Relaxed structures from a DFT study of As on W's site in WO3 (P21/c)

They can include metastable forms and reference structures, such as a clean host or a free molecule. Learned potentials proposed many of the starting structures, and made any amorphous part.

A periodic cell (1 As, 48 O and 15 W atoms, charge +2, net moment 1 μB), relaxed in HSE06:
64
Lattice="0 -10.3897 0 10.5708 0 0.0118 5.0934 -5.1948 7.7434" pbc="T T T"
O 3.796 -6.822 0.038
O 9.338 -6.795 0.098
O 3.872 -1.494 0.066
O 9.174 -1.54 0.068
O 0.683 -9.439 0.688
O 5.035 -5.086 1.568
O 5.175 -10.291 1.743
W 6.47 -9.048 1.687
O 7.755 -5.346 1.748
W 6.516 -4.081 1.687
W 1.16 -3.818 1.686
O 7.965 -10.422 1.776
O 2.431 -5.34 1.828
O 10.376 -5.027 1.759
O 2.452 -10.499 1.942
O 5.398 -7.611 2.025
O 10.693 -2.264 1.984
O 5.37 -2.495 2.09
W 3.92 -11.778 2.235
W 8.999 -11.835 2.224
O 8.063 -7.915 2.166
W 9.335 -6.659 2.246
W 3.816 -6.445 2.176
O 2.716 -2.762 2.167
O 2.79 -8.009 2.325
O 7.935 -2.812 2.328
As 12.106 -9.105 2.366
O 10.815 -7.727 2.354
O 6.342 -4.292 3.732
O 6.471 -9.333 3.818
O 11.693 -4.086 3.833
O 3.946 -11.478 3.944
O 9.245 -11.434 3.897
O 11.611 -9.585 3.914
O 3.975 -6.191 3.879
O 9.196 -6.232 3.926
W 6.4 -3.824 5.419
O 7.573 -12.878 5.457
W 6.482 -9.03 5.529
O 12.899 -7.714 5.534
O 4.91 -13.214 5.602
O 12.913 -12.867 5.632
O 7.63 -7.653 5.587
W 11.75 -3.828 5.553
O 10.201 -13.191 5.686
W 11.698 -8.994 5.746
O 4.935 -7.981 5.653
O 10.228 -7.986 5.689
O 7.869 -10.305 5.936
O 13.158 -5.138 5.916
O 5.286 -10.559 6.031
O 7.848 -5.04 5.968
W 9.112 -11.667 6.088
W 14.415 -11.614 6.129
O 13.161 -10.313 6.057
W 9.067 -6.364 6.103
W 14.443 -6.437 6.095
O 5.292 -5.354 6.078
O 10.551 -5.364 6.053
O 10.535 -10.576 6.164
O 6.505 -13.912 7.642
O 11.737 -14.061 7.712
O 6.43 -8.852 7.715
O 11.769 -8.8 7.703

A periodic cell (1 As, 48 O and 15 W atoms, charge +1), relaxed in HSE06:
64
Lattice="0 -10.3897 0 10.5708 0 0.0118 5.0934 -5.1948 7.7434" pbc="T T T"
O 9.25 -6.805 0.018
O 9.303 -1.522 0.041
O 3.977 -6.769 0.077
O 0.796 -8.203 0.791
O 2.422 -10.466 1.565
W 6.567 -9.217 1.632
O 10.394 -5.089 1.629
W 1.279 -4.039 1.631
W 6.456 -3.814 1.641
O 7.789 -10.531 1.749
O 5.073 -10.236 1.661
O 7.745 -5.304 1.707
O 5.133 -5.032 1.733
O 2.521 -5.355 1.769
O 10.439 -10.271 1.952
O 8 -2.726 2.048
W 3.805 -11.681 2.144
As 11.891 -9.273 2.119
O 8.023 -7.949 2.129
O 5.447 -7.642 2.102
O 10.787 -7.633 2.066
W 9.048 -6.478 2.106
O 2.709 -2.706 2.128
O 10.687 -2.516 2.127
O 5.357 -2.387 2.085
W 9.294 -11.752 2.227
W 3.934 -6.656 2.232
O 2.766 -8.028 2.333
O 6.536 -4.142 3.743
O 3.821 -11.346 3.848
O 6.47 -9.391 3.811
O 9.23 -6.241 3.825
O 11.761 -4.202 3.816
O 9.133 -11.566 3.949
O 11.869 -9.455 3.856
O 4.001 -6.222 3.931
W 6.44 -3.826 5.423
O 4.955 -13.186 5.542
O 12.931 -12.857 5.535
W 6.495 -9.03 5.51
O 10.271 -7.985 5.538
O 7.681 -7.678 5.511
W 11.758 -3.831 5.516
O 10.239 -13.206 5.636
W 11.763 -8.972 5.624
O 5.003 -7.957 5.633
O 12.957 -7.663 5.605
O 7.597 -12.91 5.754
O 5.292 -10.573 5.989
O 10.591 -10.57 6.022
O 7.906 -10.316 5.97
O 13.186 -10.28 6.045
W 9.117 -6.4 6.028
O 10.606 -5.394 5.998
O 7.897 -5.068 5.97
O 13.234 -5.089 5.962
W 9.155 -11.638 6.105
W 14.406 -11.615 6.058
W 14.49 -6.388 6.086
O 5.384 -5.291 6.128
O 11.644 -8.793 7.635
O 11.745 -14.064 7.668
O 6.484 -8.872 7.672
O 9.044 -6.777 7.723

A periodic cell (1 As, 48 O and 15 W atoms, net moment 1 μB), relaxed in HSE06:
64
Lattice="0 -10.3897 0 10.5708 0 0.0118 5.0934 -5.1948 7.7434" pbc="T T T"
O 3.996 -6.747 0.042
O 9.182 -6.718 0.036
O 3.904 -1.553 0.018
O 9.294 -1.54 0.035
O 1.407 -8.897 0.134
W 6.531 -9.172 1.641
W 1.258 -3.978 1.639
O 7.781 -10.47 1.712
O 5.078 -10.235 1.678
O 2.501 -5.31 1.707
O 10.399 -5.083 1.688
W 6.557 -3.942 1.672
O 2.422 -10.465 1.766
O 10.411 -10.221 1.827
O 7.799 -5.287 1.816
O 5.12 -5.057 1.779
As 11.825 -9.166 1.946
O 10.731 -7.707 2.029
O 5.39 -7.642 2.142
O 7.985 -2.655 2.096
O 5.337 -2.426 2.067
W 3.855 -11.725 2.18
W 9.27 -11.704 2.199
O 2.674 -7.955 2.182
O 8.007 -7.909 2.158
W 3.892 -6.609 2.199
W 9.237 -6.607 2.177
O 2.688 -2.717 2.154
O 10.669 -2.481 2.154
O 6.484 -9.384 3.824
O 11.773 -9.319 3.805
O 11.772 -4.205 3.837
O 6.483 -4.08 3.847
O 3.913 -11.43 3.902
O 9.155 -11.44 3.921
O 9.267 -6.277 3.893
O 3.864 -6.239 3.907
W 6.456 -8.995 5.52
O 7.619 -7.627 5.544
W 6.471 -3.811 5.548
W 11.742 -3.802 5.531
O 10.221 -13.191 5.596
O 12.918 -12.837 5.554
W 11.745 -8.998 5.564
O 4.932 -7.993 5.588
O 10.22 -8.007 5.641
O 12.89 -7.635 5.62
O 4.953 -13.199 5.738
O 7.614 -12.822 5.658
O 13.204 -10.243 5.95
O 5.317 -10.573 6.028
O 10.621 -10.581 5.988
O 7.929 -10.242 6.005
O 5.343 -5.377 6.003
O 10.604 -5.383 6.047
O 13.213 -5.057 6.011
O 7.922 -5.043 5.982
W 9.135 -11.599 6.075
W 14.416 -11.601 6.071
W 9.134 -6.413 6.065
W 14.432 -6.396 6.075
O 11.695 -13.99 7.684
O 11.701 -8.884 7.681
O 6.412 -8.807 7.68

A periodic cell (1 As, 48 O and 15 W atoms, charge -1), relaxed in HSE06:
64
Lattice="0 -10.3897 0 10.5708 0 0.0118 5.0934 -5.1948 7.7434" pbc="T T T"
O 4.03 -6.726 0.038
O 9.2 -6.728 0.041
O 6.582 -3.703 0.031
O 3.926 -1.571 0.029
O 9.289 -1.553 0.043
W 6.541 -9.168 1.646
W 1.265 -3.97 1.644
O 7.8 -10.456 1.704
O 5.098 -10.246 1.682
As 1.274 -9.151 1.65
O 2.491 -5.318 1.698
O 10.399 -5.077 1.696
O 2.439 -10.481 1.762
O 10.445 -10.222 1.77
W 6.546 -3.949 1.755
O 7.801 -5.277 1.867
O 5.101 -5.078 1.853
O 2.656 -7.969 2.053
O 10.709 -7.72 2.057
O 8.003 -2.635 2.143
O 5.333 -2.429 2.128
W 3.843 -11.711 2.186
W 9.28 -11.696 2.191
O 7.99 -7.895 2.156
O 5.371 -7.664 2.152
W 3.882 -6.616 2.183
W 9.258 -6.615 2.19
O 2.693 -2.733 2.163
O 10.685 -2.474 2.152
O 6.492 -9.393 3.823
O 11.798 -9.299 3.803
O 11.774 -4.208 3.836
O 3.883 -11.388 3.902
O 9.192 -11.394 3.911
O 3.795 -6.307 3.898
O 9.289 -6.287 3.905
O 6.502 -4.073 3.962
W 6.461 -8.998 5.52
W 11.74 -9.013 5.515
O 7.62 -7.633 5.546
W 11.74 -3.808 5.532
O 10.213 -13.197 5.589
O 12.894 -12.825 5.566
O 4.934 -8.004 5.586
O 10.216 -8.022 5.642
W 6.451 -14.163 5.694
O 4.902 -13.169 5.652
O 7.627 -12.787 5.667
O 12.889 -7.64 5.659
O 5.328 -10.572 6.033
O 10.639 -10.589 5.983
O 7.945 -10.228 6.009
O 13.206 -10.243 5.978
O 5.314 -5.404 5.98
O 7.959 -5.067 5.969
O 13.214 -5.05 6.012
W 9.139 -11.598 6.065
W 14.417 -11.598 6.073
W 9.143 -6.412 6.069
W 14.412 -6.415 6.074
O 10.63 -5.39 6.055
O 6.413 -14.062 7.705
O 11.688 -13.982 7.686
O 6.414 -8.804 7.682

A periodic cell (1 As, 48 O and 15 W atoms, charge -2, net moment 1 μB), relaxed in HSE06:
64
Lattice="0 -10.3897 0 10.5708 0 0.0118 5.0934 -5.1948 7.7434" pbc="T T T"
O 4.071 -6.711 0.048
O 6.56 -3.713 0.035
O 3.922 -1.576 0.041
O 9.188 -6.723 0.051
O 9.311 -1.555 0.056
W 6.533 -9.167 1.649
W 1.26 -3.974 1.649
O 7.79 -10.464 1.684
O 5.09 -10.244 1.681
As 1.291 -9.121 1.662
O 2.476 -5.319 1.681
O 10.38 -5.07 1.696
O 2.438 -10.478 1.76
O 10.448 -10.22 1.796
W 6.566 -3.918 1.758
O 7.779 -5.29 1.863
O 5.087 -5.066 1.879
O 2.667 -7.953 2.025
O 10.709 -7.715 2.05
O 7.987 -2.642 2.116
O 5.318 -2.426 2.126
W 3.828 -11.704 2.181
W 9.292 -11.67 2.18
O 7.994 -7.909 2.151
O 5.379 -7.663 2.174
W 3.909 -6.585 2.179
W 9.245 -6.608 2.181
O 2.676 -2.729 2.16
O 10.664 -2.478 2.173
O 6.5 -9.409 3.811
O 11.812 -9.278 3.762
O 11.779 -4.223 3.823
O 3.868 -11.39 3.894
O 9.144 -11.395 3.894
O 3.77 -6.303 3.892
O 9.27 -6.284 3.892
O 6.511 -4.056 3.951
W 6.464 -9.085 5.526
W 11.738 -9.093 5.494
W 11.743 -3.893 5.536
O 10.277 -13.135 5.586
O 12.928 -12.849 5.58
O 10.284 -7.951 5.64
O 4.994 -7.938 5.584
O 7.652 -7.654 5.562
O 4.971 -13.098 5.667
O 7.663 -12.813 5.706
O 12.916 -7.659 5.686
W 6.444 -3.875 5.699
O 10.59 -10.538 5.912
O 5.257 -5.353 5.948
O 5.276 -10.52 6.005
O 7.926 -10.231 6.014
O 13.187 -10.241 5.957
O 10.575 -5.343 6.025
O 7.938 -5.074 5.967
O 13.193 -5.059 6.017
W 9.1 -11.68 6.06
W 14.38 -11.672 6.065
W 9.104 -6.487 6.065
W 14.377 -6.497 6.071
O 6.393 -14.077 7.72
O 11.673 -13.976 7.696
O 6.396 -8.795 7.693

A periodic cell (1 As, 48 O and 15 W atoms, charge -3), relaxed in HSE06:
64
Lattice="0 -10.3897 0 10.5708 0 0.0118 5.0934 -5.1948 7.7434" pbc="T T T"
O 3.984 -6.746 0.011
O 9.274 -6.811 0.057
O 2.542 -10.646 1.467
O 10.033 -10.257 1.531
As 1.53 -9.119 1.526
W 6.538 -9.199 1.689
O 2.363 -5.388 1.746
O 7.633 -5.361 1.682
O 10.231 -4.91 1.733
W 1.209 -3.996 1.674
W 6.59 -3.876 1.719
O 7.578 -10.645 1.764
O 5.014 -10.157 1.782
O 4.992 -4.955 1.754
O 2.957 -7.99 1.978
W 3.834 -11.754 2.198
W 9.298 -11.665 2.202
O 8.074 -8.044 2.152
O 5.52 -7.535 2.169
W 9.172 -6.577 2.244
W 4.009 -6.522 2.187
O 2.736 -2.81 2.17
O 7.999 -2.771 2.165
O 5.384 -2.385 2.199
O 10.746 -2.402 2.189
O 10.721 -7.314 2.273
O 3.758 -11.362 3.912
O 9.225 -11.315 3.937
O 6.496 -9.374 3.851
O 3.865 -6.231 3.913
O 6.514 -4.208 3.916
O 11.775 -4.199 3.867
O 11.848 -9.648 4.012
O 9.011 -6.175 3.953
O 7.644 -12.81 5.517
O 10.195 -8.008 5.486
O 4.915 -13.18 5.577
O 10.227 -13.191 5.603
O 12.891 -12.83 5.62
W 6.436 -9.023 5.556
W 11.715 -9.032 5.584
O 4.917 -8.018 5.576
O 7.589 -7.655 5.628
O 12.89 -7.639 5.551
W 6.442 -3.793 5.638
W 11.732 -3.831 5.57
W 9.112 -11.609 6.043
O 5.323 -10.602 6.012
O 7.907 -10.246 6.026
O 10.623 -5.399 6.009
O 13.202 -5.057 6.044
W 14.39 -11.614 6.103
O 10.6 -10.578 6.121
W 14.384 -6.45 6.07
W 9.133 -6.438 6.053
O 5.287 -5.403 6.061
O 7.942 -5.098 6.055
O 13.23 -10.239 6.167
O 6.59 -13.95 7.57
O 11.667 -14.04 7.706
O 6.372 -8.836 7.699
O 11.645 -8.74 7.739
O 9.157 -6.873 7.744
O 14.295 -6.907 7.746

A periodic cell (1 As, 48 O and 15 W atoms, charge +3), relaxed in DD-RSH-CAM:
64
Lattice="0 -10.3897 0 10.5708 0 0.0118 5.0934 -5.1948 7.7434" pbc="T T T"
O 9.388 -6.706 0.013
O 9.147 -1.485 0.04
O 3.961 -1.335 0.12
O 6.701 -3.522 0.197
As 1.571 -8.584 1.513
W 6.386 -9.012 1.664
O 5.138 -4.941 1.666
W 1.129 -3.839 1.655
O 7.695 -10.535 1.808
O 10.467 -10.412 1.837
O 4.993 -10.176 1.842
O 7.809 -5.442 1.848
O 10.466 -5.216 1.822
O 2.516 -5.284 1.861
O 10.519 -2.563 1.944
O 8.129 -8.015 1.967
O 3.001 -7.918 1.969
O 5.506 -7.5 1.962
O 2.658 -2.614 1.974
W 9.003 -11.658 2.149
O 2.01 -10.17 2.112
W 6.71 -4.11 2.144
W 4.022 -11.832 2.215
W 9.314 -6.699 2.186
W 3.943 -6.272 2.157
O 7.99 -2.826 2.238
O 10.901 -7.832 2.301
O 5.399 -2.468 2.299
O 11.459 -10.621 2.786
O 9.182 -11.48 3.845
O 6.503 -9.169 3.795
O 11.788 -4.009 3.802
O 3.741 -11.467 3.884
O 9.188 -6.459 3.869
O 4.018 -6.215 3.869
O 6.48 -4.279 3.908
O 5.045 -13.049 5.541
W 6.574 -9.086 5.519
W 11.855 -3.906 5.52
O 7.722 -12.919 5.551
O 12.966 -7.789 5.593
W 6.443 -14.102 5.734
O 10.342 -13.055 5.67
O 13.016 -12.948 5.706
O 5.035 -7.868 5.71
O 7.718 -7.717 5.724
O 7.813 -10.37 5.811
O 10.322 -7.863 5.816
O 13.064 -5.226 5.832
O 5.162 -10.436 5.86
O 10.546 -10.375 5.866
O 10.434 -5.244 5.894
W 9.269 -11.646 5.99
O 13.034 -10.329 6.05
O 7.777 -5.135 5.972
W 14.352 -11.55 6.059
W 14.505 -6.487 6.076
W 9.068 -6.36 6.132
O 5.176 -5.214 6.109
W 11.73 -8.883 6.223
O 6.468 -13.828 7.647
O 11.631 -14.163 7.696
O 9.101 -11.766 7.694
O 6.386 -8.995 7.687

A periodic cell (1 As, 48 O and 15 W atoms, charge +2, net moment 1 μB), relaxed in DD-RSH-CAM:
64
Lattice="0 -10.3897 0 10.5708 0 0.0118 5.0934 -5.1948 7.7434" pbc="T T T"
O 3.793 -6.754 0.027
O 9.342 -6.719 0.09
O 9.164 -1.481 0.062
O 3.885 -1.416 0.058
O 0.744 -9.481 0.715
O 5.085 -5.136 1.607
W 6.474 -9.055 1.689
W 6.522 -4.085 1.686
W 1.158 -3.818 1.687
O 8.009 -10.381 1.825
O 5.231 -10.333 1.802
O 7.789 -5.296 1.801
O 10.418 -5.06 1.818
O 2.482 -5.28 1.881
O 10.643 -2.301 1.943
O 2.52 -10.438 2.023
O 5.349 -7.663 1.975
O 5.312 -2.54 2.031
O 8.031 -7.871 2.103
O 2.666 -2.702 2.11
W 3.921 -11.778 2.235
W 8.986 -11.829 2.218
W 9.335 -6.667 2.24
W 3.817 -6.438 2.172
O 2.717 -7.937 2.251
O 10.772 -7.762 2.308
O 7.872 -2.752 2.274
As 12.108 -9.091 2.367
O 6.329 -4.222 3.736
O 6.469 -9.246 3.83
O 11.692 -4.008 3.845
O 3.962 -11.569 3.943
O 9.246 -11.505 3.891
O 11.599 -9.513 3.908
O 3.987 -6.259 3.868
O 9.188 -6.31 3.918
W 6.405 -3.826 5.425
O 7.627 -12.94 5.499
W 6.483 -9.029 5.537
O 12.947 -7.77 5.577
W 11.755 -3.828 5.561
O 4.972 -13.17 5.664
O 10.254 -13.147 5.737
O 12.963 -12.928 5.695
W 11.703 -8.997 5.749
O 4.983 -7.935 5.705
O 10.284 -7.941 5.731
O 7.68 -7.715 5.659
O 7.813 -10.364 5.885
O 13.11 -5.195 5.861
O 7.795 -5.106 5.912
O 5.232 -10.512 5.984
O 13.113 -10.371 5.997
O 5.236 -5.31 6.048
O 10.499 -5.32 5.995
W 9.104 -11.663 6.084
W 14.412 -11.611 6.125
O 10.481 -10.531 6.114
W 9.065 -6.364 6.099
W 14.435 -6.432 6.097
O 11.731 -14.141 7.724
O 6.536 -13.977 7.654
O 6.416 -8.922 7.728
O 11.776 -8.873 7.701

A periodic cell (1 As, 48 O and 15 W atoms, charge +1), relaxed in DD-RSH-CAM:
64
Lattice="0 -10.3897 0 10.5708 0 0.0118 5.0934 -5.1948 7.7434" pbc="T T T"
O 9.271 -6.742 0.015
O 9.309 -1.437 0.034
O 3.975 -6.688 0.065
O 0.731 -8.275 0.817
O 2.461 -10.41 1.618
W 6.571 -9.223 1.635
W 1.284 -4.045 1.636
W 6.454 -3.819 1.635
O 5.118 -10.279 1.712
O 10.457 -5.149 1.686
O 7.831 -10.477 1.818
O 2.57 -5.303 1.826
O 7.802 -5.245 1.754
O 5.191 -5.071 1.773
O 10.491 -10.327 2.023
O 5.39 -7.684 2.041
O 7.958 -2.67 1.987
O 5.303 -2.433 2.022
W 3.799 -11.677 2.139
As 11.883 -9.274 2.146
O 7.969 -7.888 2.065
O 10.721 -7.707 2.057
W 9.048 -6.473 2.107
O 2.663 -2.656 2.072
O 10.636 -2.568 2.064
W 9.293 -11.763 2.227
W 3.92 -6.664 2.222
O 2.713 -7.977 2.28
O 6.541 -4.051 3.734
O 3.822 -11.416 3.838
O 6.46 -9.312 3.82
O 9.218 -6.313 3.821
O 11.761 -4.125 3.825
O 9.135 -11.65 3.943
O 11.878 -9.368 3.859
O 4.013 -6.294 3.916
W 6.453 -3.812 5.418
W 6.497 -9.031 5.518
W 11.764 -3.831 5.523
O 5.011 -13.134 5.579
O 12.983 -12.914 5.598
W 11.775 -8.965 5.639
O 10.33 -7.938 5.584
O 7.731 -7.737 5.568
O 10.296 -13.158 5.694
O 5.055 -7.912 5.687
O 13.007 -7.715 5.666
O 7.65 -12.967 5.808
O 5.237 -10.524 5.947
O 7.855 -10.373 5.908
O 10.556 -5.351 5.943
O 7.851 -5.124 5.9
O 13.196 -5.142 5.9
O 10.535 -10.522 5.967
O 13.135 -10.339 5.992
W 9.111 -6.397 6.021
W 9.153 -11.631 6.1
W 14.405 -11.612 6.06
W 14.493 -6.381 6.084
O 5.34 -5.245 6.067
O 11.649 -8.866 7.633
O 11.748 -14.152 7.675
O 6.486 -8.952 7.681
O 9.042 -6.699 7.713

A periodic cell (1 As, 48 O and 15 W atoms, net moment 1 μB), relaxed in DD-RSH-CAM:
64
Lattice="0 -10.3897 0 10.5708 0 0.0118 5.0934 -5.1948 7.7434" pbc="T T T"
O 3.994 -6.669 0.033
O 9.2 -6.65 0.028
O 3.907 -1.469 0.01
O 9.306 -1.452 0.028
O 1.357 -8.952 0.16
W 6.535 -9.179 1.646
W 1.264 -3.981 1.643
O 5.132 -10.282 1.729
O 10.462 -5.14 1.739
W 6.564 -3.953 1.668
O 7.826 -10.415 1.777
O 2.554 -5.25 1.767
O 5.176 -5.099 1.821
O 2.478 -10.4 1.853
O 10.474 -10.276 1.909
O 7.851 -5.23 1.861
As 11.826 -9.164 1.981
O 10.671 -7.772 2.013
O 7.943 -2.603 2.037
O 5.284 -2.474 2.01
O 2.618 -7.899 2.133
O 7.955 -7.85 2.094
O 5.333 -7.686 2.079
O 2.634 -2.656 2.097
O 10.613 -2.53 2.089
W 3.854 -11.727 2.181
W 9.266 -11.709 2.198
W 3.88 -6.613 2.192
W 9.238 -6.617 2.175
O 6.473 -9.306 3.828
O 11.772 -9.228 3.815
O 11.763 -4.127 3.841
O 6.475 -3.993 3.839
O 3.926 -11.513 3.898
O 9.155 -11.519 3.912
O 9.264 -6.352 3.883
O 3.871 -6.315 3.896
W 6.459 -8.996 5.523
W 6.475 -3.805 5.537
W 11.746 -3.802 5.534
O 10.272 -13.145 5.646
O 12.965 -12.891 5.612
W 11.754 -8.991 5.574
O 4.981 -7.949 5.638
O 7.666 -7.683 5.598
O 7.667 -12.883 5.706
O 10.274 -7.96 5.697
O 12.947 -7.69 5.681
O 5.005 -13.157 5.78
O 10.567 -10.532 5.937
O 7.88 -10.3 5.943
O 13.156 -10.305 5.892
O 5.295 -5.324 5.945
O 7.866 -5.098 5.917
O 13.164 -5.115 5.949
O 5.268 -10.531 5.974
O 10.549 -5.339 5.989
W 9.129 -11.596 6.07
W 14.415 -11.603 6.066
W 9.124 -6.407 6.059
W 14.435 -6.387 6.07
O 11.694 -14.074 7.687
O 11.709 -8.959 7.684
O 6.413 -8.889 7.684

A periodic cell (1 As, 48 O and 15 W atoms, charge -1), relaxed in DD-RSH-CAM:
64
Lattice="0 -10.3897 0 10.5708 0 0.0118 5.0934 -5.1948 7.7434" pbc="T T T"
O 9.204 -6.65 0.035
O 4.03 -6.646 0.032
O 3.93 -1.489 0.024
O 9.295 -1.469 0.035
O 6.585 -3.773 0.051
As 1.276 -9.154 1.648
W 1.268 -3.973 1.648
O 5.153 -10.291 1.733
W 6.547 -9.171 1.65
O 10.454 -5.128 1.743
O 2.491 -10.414 1.824
O 7.846 -10.401 1.766
O 10.506 -10.269 1.83
O 2.538 -5.263 1.759
W 6.551 -3.959 1.763
O 7.847 -5.228 1.919
O 5.15 -5.121 1.904
O 2.602 -7.917 1.999
O 10.658 -7.774 2.004
O 7.944 -7.838 2.096
O 5.317 -7.706 2.09
O 2.642 -2.672 2.104
O 7.966 -2.587 2.09
O 5.284 -2.473 2.084
O 10.632 -2.518 2.09
W 3.844 -11.711 2.184
W 9.279 -11.7 2.188
W 3.873 -6.622 2.178
W 9.259 -6.623 2.183
O 6.484 -9.314 3.827
O 11.791 -9.217 3.811
O 11.766 -4.129 3.839
O 3.886 -11.462 3.896
O 9.196 -11.467 3.901
O 3.794 -6.385 3.886
O 9.292 -6.368 3.892
O 6.494 -4.003 3.975
W 6.463 -8.996 5.524
W 11.744 -9.007 5.514
W 11.743 -3.805 5.534
O 10.261 -13.153 5.638
O 12.939 -12.876 5.622
O 4.981 -7.96 5.634
O 7.664 -7.685 5.603
W 6.455 -14.163 5.7
O 4.949 -13.128 5.712
O 7.677 -12.845 5.728
O 10.265 -7.978 5.696
O 12.939 -7.696 5.716
O 10.588 -10.541 5.938
O 13.157 -10.297 5.922
O 5.263 -5.36 5.925
O 7.912 -5.12 5.909
O 5.278 -10.53 5.983
O 7.897 -10.283 5.951
O 10.581 -5.348 6
O 13.165 -5.104 5.954
W 9.136 -11.593 6.064
W 14.411 -11.593 6.07
W 9.137 -6.407 6.066
W 14.408 -6.409 6.07
O 6.412 -14.146 7.711
O 11.69 -14.061 7.692
O 6.413 -8.882 7.687

A periodic cell (1 As, 48 O and 15 W atoms, charge -2, net moment 1 μB), relaxed in DD-RSH-CAM:
64
Lattice="0 -10.3897 0 10.5708 0 0.0118 5.0934 -5.1948 7.7434" pbc="T T T"
O 4.068 -6.615 0.042
O 9.187 -6.626 0.045
O 3.917 -1.47 0.035
O 9.323 -1.45 0.047
O 6.56 -3.799 0.068
As 1.285 -9.131 1.649
O 5.156 -10.299 1.741
W 6.538 -9.164 1.653
O 2.546 -5.244 1.746
O 10.46 -5.142 1.748
W 1.262 -3.964 1.65
O 2.499 -10.393 1.843
O 7.854 -10.386 1.752
W 6.566 -3.942 1.778
O 10.524 -10.286 1.865
O 2.59 -7.892 1.949
O 7.848 -5.221 1.935
O 10.647 -7.795 1.971
O 5.15 -5.123 1.95
O 7.931 -7.829 2.078
O 5.305 -7.715 2.097
O 2.609 -2.65 2.088
O 7.933 -2.568 2.059
O 5.249 -2.477 2.077
O 10.592 -2.543 2.102
W 3.834 -11.702 2.182
W 9.278 -11.678 2.179
W 3.879 -6.597 2.167
W 9.256 -6.621 2.164
O 6.491 -9.311 3.811
O 11.799 -9.174 3.791
O 11.776 -4.13 3.825
O 3.872 -11.477 3.895
O 9.154 -11.478 3.889
O 3.754 -6.406 3.876
O 9.294 -6.391 3.872
O 6.502 -3.951 3.955
W 6.467 -9.096 5.527
W 11.745 -9.101 5.508
W 11.749 -3.904 5.538
O 10.347 -13.062 5.647
O 12.992 -12.913 5.647
O 5.059 -7.871 5.646
O 7.715 -7.721 5.627
O 10.352 -7.88 5.734
W 6.454 -3.9 5.7
O 5.039 -13.035 5.753
O 7.731 -12.887 5.779
O 12.981 -7.725 5.77
O 5.21 -10.453 5.937
O 10.518 -10.464 5.86
O 7.857 -10.302 5.94
O 13.123 -10.306 5.892
O 5.188 -5.288 5.86
O 7.872 -5.142 5.878
O 13.13 -5.124 5.948
O 10.504 -5.271 5.954
W 9.104 -11.692 6.059
W 14.383 -11.684 6.062
W 9.107 -6.501 6.064
W 14.379 -6.509 6.068
O 6.395 -14.2 7.716
O 11.671 -14.065 7.698
O 6.395 -8.879 7.694

A periodic cell (1 As, 48 O and 15 W atoms, charge -3), relaxed in DD-RSH-CAM:
64
Lattice="0 -10.3897 0 10.5708 0 0.0118 5.0934 -5.1948 7.7434" pbc="T T T"
O 6.546 -3.592 0.02
O 9.298 -6.754 0.055
O 2.587 -10.597 1.489
As 1.589 -9.108 1.513
O 10.036 -10.261 1.589
W 6.541 -9.218 1.69
O 7.641 -5.339 1.721
W 1.203 -4.009 1.674
W 6.605 -3.877 1.735
O 7.596 -10.633 1.817
O 5.047 -10.192 1.821
O 2.379 -5.359 1.796
O 5.01 -4.992 1.79
O 10.252 -4.94 1.781
O 2.933 -7.964 1.919
O 8.04 -8.021 2.097
O 5.482 -7.571 2.118
O 2.701 -2.772 2.103
O 7.971 -2.747 2.132
O 10.714 -2.425 2.125
W 3.836 -11.767 2.195
W 9.304 -11.667 2.202
W 9.168 -6.593 2.244
W 4.023 -6.521 2.178
O 5.342 -2.417 2.18
O 10.684 -7.346 2.283
O 3.744 -11.424 3.905
O 9.241 -11.381 3.938
O 6.495 -9.303 3.856
O 3.875 -6.298 3.899
O 8.981 -6.236 3.944
O 6.515 -4.158 3.921
O 11.77 -4.113 3.867
O 11.844 -9.585 4.026
O 7.692 -12.851 5.536
O 10.238 -7.963 5.523
O 4.962 -13.138 5.609
W 6.44 -9.018 5.559
W 11.716 -9.025 5.601
O 4.964 -7.972 5.622
O 12.934 -7.686 5.605
W 6.45 -3.783 5.644
W 11.734 -3.825 5.572
O 10.278 -13.147 5.658
O 12.938 -12.879 5.678
O 7.632 -7.705 5.685
W 9.107 -11.604 6.04
O 5.272 -10.559 5.959
O 7.863 -10.292 5.97
W 9.126 -6.43 6.048
O 5.241 -5.355 6.027
O 10.574 -5.354 5.951
O 7.898 -5.144 6.009
O 13.156 -5.105 5.979
W 14.385 -11.611 6.104
O 10.552 -10.533 6.099
O 13.185 -10.29 6.142
W 14.384 -6.442 6.065
O 6.635 -13.987 7.553
O 11.674 -14.123 7.712
O 9.057 -11.883 7.744
O 6.361 -8.919 7.701
O 9.172 -6.805 7.736
O 14.289 -6.828 7.741

A periodic cell (48 O and 16 W atoms), relaxed in HSE06:
64
Lattice="0 -10.3897 0 10.5708 0 0.0118 5.0934 -5.1948 7.7434" pbc="T T T"
O 1.328 -8.95 0.024
O 4.03 -6.668 0.033
O 9.191 -6.643 0.033
O 6.608 -3.75 0.033
O 3.921 -1.465 0.03
O 9.308 -1.482 0.035
O 5.022 -10.183 1.747
W 6.406 -9.037 1.677
W 1.12 -3.844 1.673
O 7.679 -10.566 1.79
O 2.395 -5.371 1.784
O 10.305 -4.989 1.756
O 2.421 -10.604 1.858
O 10.31 -10.193 1.854
O 7.7 -5.406 1.879
O 5.03 -4.989 1.857
O 10.774 -7.581 2.019
O 5.491 -2.38 2.025
W 11.82 -9.263 2.15
O 2.802 -8.01 2.052
O 8.089 -8.015 2.087
O 5.455 -7.548 2.06
O 2.802 -2.819 2.085
O 8.088 -2.819 2.056
O 10.741 -2.354 2.064
W 3.951 -11.828 2.171
W 9.035 -11.694 2.16
W 9.237 -6.632 2.173
W 3.753 -6.496 2.156
W 6.537 -4.058 2.163
O 6.5 -9.317 3.817
O 11.784 -4.122 3.823
O 3.942 -11.54 3.893
O 9.108 -11.533 3.9
O 11.791 -9.237 3.903
O 3.826 -6.331 3.897
O 9.231 -6.35 3.899
O 6.504 -4.033 3.916
W 6.613 -9.112 5.547
O 12.861 -12.786 5.614
O 7.577 -7.595 5.611
W 11.899 -3.916 5.554
O 10.199 -13.252 5.669
O 4.878 -13.215 5.726
O 7.565 -12.769 5.746
O 4.912 -8.06 5.658
O 10.165 -8.026 5.716
O 12.845 -7.572 5.747
O 10.643 -10.616 5.927
O 7.98 -10.228 5.914
O 13.234 -10.19 5.902
O 5.357 -5.424 5.926
O 7.953 -5.004 5.904
O 13.267 -5.029 5.923
W 6.413 -14.131 6.014
W 9.255 -11.757 6.034
O 5.338 -10.599 5.973
W 11.697 -8.935 6.025
W 3.969 -6.565 6.026
W 9.111 -6.374 6.049
O 10.627 -5.405 5.978
W 14.388 -11.563 6.052
O 11.684 -14.066 7.691
O 6.395 -8.875 7.686
